Relaxed structures: ScGa3Al3N7

A uniaxial stress strained ScGa3Al3N7 along [010]. Positive strain is tensile. Indices refer to the conventional cell of the ordered crystal (Cm). The atoms and the rest of the lattice relaxed, so that the only stress is the imposed one.

ScGa3Al3N7 (Cm), relaxed in PBEsol (VASP):
{"group": "Cm", "cell": {"a": 10.538, "b": 3.175, "c": 9.547, "beta": 95.47}, "sites": [["Al", "2a", 0.288, 0, 0.1542], ["Al", "2a", 0.3596, 0.5, 0.4299], ["Al", "2a", 0.4288, 0, 0.7071], ["Ga", "2a", 0.0707, 0.5, 0.2839], ["Ga", "2a", 0.1434, 0, 0.5643], ["Ga", "2a", 0.4956, 0.5, 0.0021], ["N", "2a", 0.022, 0.5, 0.8876], ["N", "2a", 0.1102, 0, 0.1765], ["N", "2a", 0.1831, 0.5, 0.4581], ["N", "2a", 0.2553, 0, 0.7375], ["N", "2a", 0.3221, 0.5, 0.0557], ["N", "2a", 0.3921, 0, 0.3284], ["N", "2a", 0.4641, 0.5, 0.6049], ["Sc", "2a", 0.215, 0.5, 0.8597]]}

ScGa3Al3N7 (Cm), -1.5% uniaxial strain along [010], relaxed in r2SCAN (VASP):
{"group": "Cm", "cell": {"a": 10.551, "b": 3.129, "c": 9.631, "beta": 95.9}, "sites": [["Al", "2a", 0.2881, 0, 0.1551], ["Al", "2a", 0.3595, 0.5, 0.4302], ["Al", "2a", 0.4284, 0, 0.7069], ["Ga", "2a", 0.0706, 0.5, 0.2844], ["Ga", "2a", 0.1432, 0, 0.5646], ["Ga", "2a", 0.4952, 0.5, 0.0026], ["N", "2a", 0.021, 0.5, 0.8864], ["N", "2a", 0.111, 0, 0.176], ["N", "2a", 0.1839, 0.5, 0.4576], ["N", "2a", 0.256, 0, 0.7366], ["N", "2a", 0.3225, 0.5, 0.0566], ["N", "2a", 0.3919, 0, 0.3283], ["N", "2a", 0.4637, 0.5, 0.6043], ["Sc", "2a", 0.2149, 0.5, 0.8603]]}

ScGa3Al3N7 (Cm), -1.5% uniaxial strain along [010], relaxed in PBEsol (VASP):
{"group": "Cm", "cell": {"a": 10.54, "b": 3.127, "c": 9.625, "beta": 95.9}, "sites": [["Al", "2a", 0.288, 0, 0.1545], ["Al", "2a", 0.3594, 0.5, 0.4303], ["Al", "2a", 0.4286, 0, 0.7075], ["Ga", "2a", 0.0705, 0.5, 0.2844], ["Ga", "2a", 0.1431, 0, 0.5648], ["Ga", "2a", 0.4956, 0.5, 0.0025], ["N", "2a", 0.022, 0.5, 0.8871], ["N", "2a", 0.1104, 0, 0.1762], ["N", "2a", 0.1832, 0.5, 0.4579], ["N", "2a", 0.2553, 0, 0.7371], ["N", "2a", 0.3225, 0.5, 0.0551], ["N", "2a", 0.3922, 0, 0.3279], ["N", "2a", 0.4641, 0.5, 0.6045], ["Sc", "2a", 0.2149, 0.5, 0.8602]]}

ScGa3Al3N7 (Cm), -3% uniaxial strain along [010], relaxed in r2SCAN (VASP):
{"group": "Cm", "cell": {"a": 10.554, "b": 3.082, "c": 9.703, "beta": 96.29}, "sites": [["Al", "2a", 0.2882, 0, 0.1553], ["Al", "2a", 0.3593, 0.5, 0.4306], ["Al", "2a", 0.4282, 0, 0.7073], ["Ga", "2a", 0.0705, 0.5, 0.2849], ["Ga", "2a", 0.1429, 0, 0.5652], ["Ga", "2a", 0.4953, 0.5, 0.003], ["N", "2a", 0.021, 0.5, 0.8859], ["N", "2a", 0.1112, 0, 0.1757], ["N", "2a", 0.1839, 0.5, 0.4574], ["N", "2a", 0.256, 0, 0.7363], ["N", "2a", 0.323, 0.5, 0.056], ["N", "2a", 0.392, 0, 0.3278], ["N", "2a", 0.4637, 0.5, 0.6039], ["Sc", "2a", 0.2148, 0.5, 0.8608]]}

ScGa3Al3N7 (Cm), -3% uniaxial strain along [010], relaxed in PBEsol (VASP):
{"group": "Cm", "cell": {"a": 10.543, "b": 3.08, "c": 9.699, "beta": 96.31}, "sites": [["Al", "2a", 0.288, 0, 0.1547], ["Al", "2a", 0.3592, 0.5, 0.4307], ["Al", "2a", 0.4283, 0, 0.7079], ["Ga", "2a", 0.0704, 0.5, 0.2849], ["Ga", "2a", 0.1428, 0, 0.5653], ["Ga", "2a", 0.4957, 0.5, 0.003], ["N", "2a", 0.0221, 0.5, 0.8867], ["N", "2a", 0.1107, 0, 0.1759], ["N", "2a", 0.1833, 0.5, 0.4576], ["N", "2a", 0.2553, 0, 0.7367], ["N", "2a", 0.3229, 0.5, 0.0544], ["N", "2a", 0.3924, 0, 0.3274], ["N", "2a", 0.4641, 0.5, 0.6041], ["Sc", "2a", 0.2148, 0.5, 0.8606]]}

ScGa3Al3N7 (Cm), -4.5% uniaxial strain along [010], relaxed in r2SCAN (VASP):
{"group": "Cm", "cell": {"a": 10.557, "b": 3.034, "c": 9.773, "beta": 96.67}, "sites": [["Al", "2a", 0.2882, 0, 0.1556], ["Al", "2a", 0.3592, 0.5, 0.431], ["Al", "2a", 0.4279, 0, 0.7077], ["Ga", "2a", 0.0703, 0.5, 0.2853], ["Ga", "2a", 0.1426, 0, 0.5655], ["Ga", "2a", 0.4953, 0.5, 0.0035], ["N", "2a", 0.0211, 0.5, 0.8854], ["N", "2a", 0.1115, 0, 0.1754], ["N", "2a", 0.184, 0.5, 0.4571], ["N", "2a", 0.2559, 0, 0.7359], ["N", "2a", 0.3233, 0.5, 0.0554], ["N", "2a", 0.3922, 0, 0.3273], ["N", "2a", 0.4637, 0.5, 0.6035], ["Sc", "2a", 0.2147, 0.5, 0.8613]]}

ScGa3Al3N7 (Cm), -4.5% uniaxial strain along [010], relaxed in PBEsol (VASP):
{"group": "Cm", "cell": {"a": 10.547, "b": 3.032, "c": 9.769, "beta": 96.68}, "sites": [["Al", "2a", 0.288, 0, 0.155], ["Al", "2a", 0.359, 0.5, 0.4311], ["Al", "2a", 0.4281, 0, 0.7084], ["Ga", "2a", 0.0702, 0.5, 0.2854], ["Ga", "2a", 0.1425, 0, 0.5658], ["Ga", "2a", 0.4957, 0.5, 0.0034], ["N", "2a", 0.0222, 0.5, 0.8861], ["N", "2a", 0.1109, 0, 0.1756], ["N", "2a", 0.1833, 0.5, 0.4574], ["N", "2a", 0.2553, 0, 0.7363], ["N", "2a", 0.3233, 0.5, 0.0538], ["N", "2a", 0.3925, 0, 0.3269], ["N", "2a", 0.4641, 0.5, 0.6037], ["Sc", "2a", 0.2147, 0.5, 0.8611]]}

ScGa3Al3N7 (Cm), -4.5% uniaxial strain along [010], other dimensions held, relaxed in r2SCAN (VASP):
{"group": "Cm", "cell": {"a": 10.549, "b": 3.034, "c": 9.556, "beta": 95.47}, "sites": [["Al", "2a", 0.2885, 0, 0.1563], ["Al", "2a", 0.3592, 0.5, 0.4313], ["Al", "2a", 0.4277, 0, 0.7076], ["Ga", "2a", 0.0703, 0.5, 0.2851], ["Ga", "2a", 0.1424, 0, 0.5659], ["Ga", "2a", 0.4951, 0.5, 0.0032], ["N", "2a", 0.0206, 0.5, 0.8846], ["N", "2a", 0.1119, 0, 0.1741], ["N", "2a", 0.1842, 0.5, 0.4565], ["N", "2a", 0.2559, 0, 0.736], ["N", "2a", 0.3239, 0.5, 0.056], ["N", "2a", 0.3927, 0, 0.3274], ["N", "2a", 0.4637, 0.5, 0.6032], ["Sc", "2a", 0.2139, 0.5, 0.8628]]}

ScGa3Al3N7 (Cm), -4.5% uniaxial strain along [010], other dimensions held, relaxed in PBEsol (VASP):
{"group": "Cm", "cell": {"a": 10.538, "b": 3.032, "c": 9.547, "beta": 95.47}, "sites": [["Al", "2a", 0.2883, 0, 0.1557], ["Al", "2a", 0.3591, 0.5, 0.4314], ["Al", "2a", 0.4279, 0, 0.7083], ["Ga", "2a", 0.0703, 0.5, 0.2851], ["Ga", "2a", 0.1423, 0, 0.5662], ["Ga", "2a", 0.4954, 0.5, 0.0031], ["N", "2a", 0.0217, 0.5, 0.8853], ["N", "2a", 0.1113, 0, 0.1743], ["N", "2a", 0.1835, 0.5, 0.4567], ["N", "2a", 0.2553, 0, 0.7364], ["N", "2a", 0.3239, 0.5, 0.0544], ["N", "2a", 0.393, 0, 0.3271], ["N", "2a", 0.4642, 0.5, 0.6034], ["Sc", "2a", 0.2139, 0.5, 0.8626]]}
